Relaxed structures: V2Au

Films of V2Au with (001) faces were cut to different thicknesses. Each has the bulk's composition, and bare surfaces. Indices refer to the conventional cell of the ordered crystal (C2/m). On the cubic axes of the simpler crystal in which V and Au aren't told apart, (001) is of the type {310}. The in-plane lattice was held at the bulk's, and all atoms relaxed.

V2Au (C2/m), relaxed in PBEsol (GPAW):
{"group": "C2/m", "cell": {"a": 9.341, "b": 3.159, "c": 6.176, "beta": 107.77}, "sites": [["Au", "4i", 0.1616, 0.5, 0.6028], ["V", "4i", 0.0133, 0, 0.2225], ["V", "4i", 0.1579, 0.5, 0.0643]]}

The (001) surface of V2Au (C2/m), 5.9 Å film, relaxed in r2SCAN (VASP):
6
Lattice="4.9469 -0.0037 0 -1.0172 3.0085 0 0 0 17.6734" pbc="T T F"
Au 0.037 1.689 6.432
V 2.662 2.576 7.633
V 1.426 0.482 8.366
V 3.869 1.308 9.308
V 1.616 2.223 10.041
Au 0.312 0.105 11.242

The (001) surface of V2Au (C2/m), 5.9 Å film, relaxed in PBEsol (GPAW):
6
Lattice="4.9303 -0.0001 0 -1.0117 2.9922 0 0 0 17.6734" pbc="T T F"
Au 0.017 1.673 6.466
V 2.619 2.553 7.618
V 1.419 0.48 8.38
V 3.86 1.305 9.294
V 1.648 2.224 10.056
Au 0.331 0.112 11.208

The (001) surface of V2Au (C2/m), 11.8 Å film, relaxed in r2SCAN (VASP):
12
Lattice="4.9469 -0.0037 0 -1.0172 3.0085 0 0 0 23.5569" pbc="T T F"
Au 0.003 1.677 6.514
V 2.545 2.537 7.581
V 1.418 0.479 8.402
V 3.944 1.334 9.219
V 1.839 2.298 10.14
Au 0.504 0.17 11.188
Au 3.001 1.015 12.369
V 0.648 1.895 13.416
V 3.49 2.856 14.338
V 2.087 0.706 15.155
V -0.057 1.657 15.975
Au 2.484 2.516 17.043

The (001) surface of V2Au (C2/m), 11.8 Å film, relaxed in PBEsol (GPAW):
12
Lattice="4.9303 -0.0001 0 -1.0117 2.9922 0 0 0 23.5569" pbc="T T F"
Au -0.014 1.663 6.547
V 2.507 2.515 7.579
V 1.412 0.477 8.428
V 3.935 1.33 9.211
V 1.85 2.292 10.151
Au 0.501 0.169 11.182
Au 2.993 1.012 12.375
V 0.633 1.881 13.406
V 3.478 2.843 14.346
V 2.082 0.704 15.129
V -0.025 1.659 15.978
Au 2.496 2.511 17.01

The (001) surface of V2Au (C2/m), 17.7 Å film, relaxed in r2SCAN (VASP):
18
Lattice="4.9469 -0.0037 0 -1.0172 3.0085 0 0 0 29.4404" pbc="T T F"
Au -0.015 1.671 6.504
V 2.523 2.529 7.561
V 1.413 0.478 8.385
V 3.939 1.332 9.205
V 1.851 2.302 10.133
Au 0.509 0.172 11.167
Au 3.007 1.017 12.367
V 0.644 1.894 13.406
V 3.503 2.86 14.335
V 2.141 0.724 15.106
V 0.054 1.694 16.034
Au 2.637 2.568 17.073
Au 1.205 0.408 18.274
V 3.793 1.283 19.308
V 1.705 2.253 20.236
V 0.302 0.102 21.056
V 3.121 1.055 21.879
Au 0.712 1.917 22.937

The (001) surface of V2Au (C2/m), 17.7 Å film, relaxed in PBEsol (GPAW):
18
Lattice="4.9303 -0.0001 0 -1.0117 2.9922 0 0 0 29.4404" pbc="T T F"
Au -0.018 1.661 6.551
V 2.502 2.513 7.578
V 1.414 0.478 8.428
V 3.937 1.331 9.215
V 1.858 2.295 10.154
Au 0.508 0.172 11.181
Au 3.001 1.014 12.38
V 0.638 1.883 13.414
V 3.49 2.847 14.343
V 2.138 0.723 15.097
V 0.06 1.687 16.026
Au 2.627 2.555 17.06
Au 1.201 0.406 18.259
V 3.769 1.274 19.287
V 1.691 2.239 20.225
V 0.295 0.1 21.013
V 3.125 1.057 21.862
Au 0.715 1.909 22.89
